Crystal record: CrTiF5 (Immm)

The starting structure is a calculated one from the Alexandria database (agm003758193).

Method
Our DFT code relaxed the cell in r2SCAN, with our DFT code's soft PAW datasets, plane waves to 500 eV, Gaussian smearing of 0.1 eV. That geometry also served for TM (VASP). A copy was also relaxed with PBEsol (our DFT code).

Computing times, on virtual CPUs of a shared AMD EPYC server
Method | k-points | One run
r2SCAN (our DFT code) | 11×11×11 | 2.8 min on 1 CPU
r2SCAN (VASP) | 11×11×11 | not given
PBEsol (our DFT code) | 11×11×11 | 2.1 min on 1 CPU
TM (VASP) | 11×11×11 | not given
r2SCAN+rVV10 (our DFT code) | 11×11×11 | 77 s on 4 CPUs
HSE06 (our DFT code) | 9×9×9 | 55 s on 12 CPUs
RPA@PBEsol (VASP) | n/a | not given
PBEsol+DMFT (w2dynamics) | 10×10×10 | not given
One run is the wall time to compute the 7-atom cell from scratch, at fixed geometry with those k-points, plus any analysis of its bands, orbitals and charges, which differs between methods. The RPA's time for a cell covers about twenty starts of its program, on the primitive cell and several k-meshes, which count as one run. DMFT's k-points and times are for primitive cells, which can have fewer atoms, and one run covers its bands and all the iterations of its loop.

A machine-learned potential finds that this structure, once disturbed, distorts and gains at least 26 meV per atom. r2SCAN often misses the gap of magnetic compounds like this one. TM is Tao and Mo's meta-GGA, which comes from an expansion of the density matrix. The density of states is a broadened average over interpolated bands, and can be 20% or more from the value at the Fermi level itself. Bulk CrTiF5 was computed with parallel spins. At its relaxed geometry under PBEsol, the lower of two antiparallel starts ends about 20 meV per magnetic atom higher, and no other order was tried. A review of the runs doubts the density of states, spin moment per atom and formation energy from TM (VASP), as the run may have ended in a false, metastable or unconverged electronic or spin state.

Structure
The crystal is orthorhombic (Immm). Its primitive cell in extended XYZ format, in Å:
7
Lattice="-1.9393 3.2174 3.868 1.9393 -3.2174 3.868 1.9393 3.2174 -3.868" pbc="T T T"
F 0 3.217 0
F 0 1.986 3.868
F 1.939 1.232 0
F 0 0 1.945
F 0 0 5.792
Ti 0 0 3.868
Cr 0 0 0

Stability
At 0 K, PBEsol finds it unstable, with imaginary vibration at the zone centre (down to 208i cm⁻¹). The RPA's numerical error is about 5 meV per atom in a crystal with a clear gap and 15 in one without (40 in a magnetic metal), or at times three times that, so it doesn't resolve smaller differences. Its formation energies count from magnetic elements whose own energies can be 0.1 to 0.2 eV per atom off. In RPA@PBEsol (VASP), at the r2SCAN geometry and so with some strain energy, this crystal's formation energy from the elements is −2.912 eV/atom.

Properties
Property | Method and value
Formation energy (eV/atom) | r2SCAN gives −3.188, PBEsol gives −2.760
Spin moment per atom (μB) | r2SCAN gives 0.71, PBEsol gives 0.71, TM gives 0.59
Volume per atom (Å³) | r2SCAN gives 13.79, PBEsol gives 13.66
Density of states at E_F (states/eV per atom) | r2SCAN gives 0.14, PBEsol gives 0.55, TM gives 0.85
Highest phonon at Γ (cm⁻¹) | PBEsol gives 595

It has no band gap in r2SCAN, and the states at the Fermi level are mainly Ti d and Cr d. Dynamical mean-field theory (PBEsol+DMFT in w2dynamics; U = 5.7 eV and J = 0.7 eV on Cr d; U = 4.6 eV and J = 0.57 eV on Ti d; a static U of 12 eV on F p) describes the paramagnet at 600 K. Such results depend on U and J, and a gap is typically 0.6 eV off. The paramagnet is an insulator, whose states are 92% Ti and Cr d just below the gap and 94% just above. It has a gap of about 2.0 eV and unscreened d moments of up to 3.9 μB.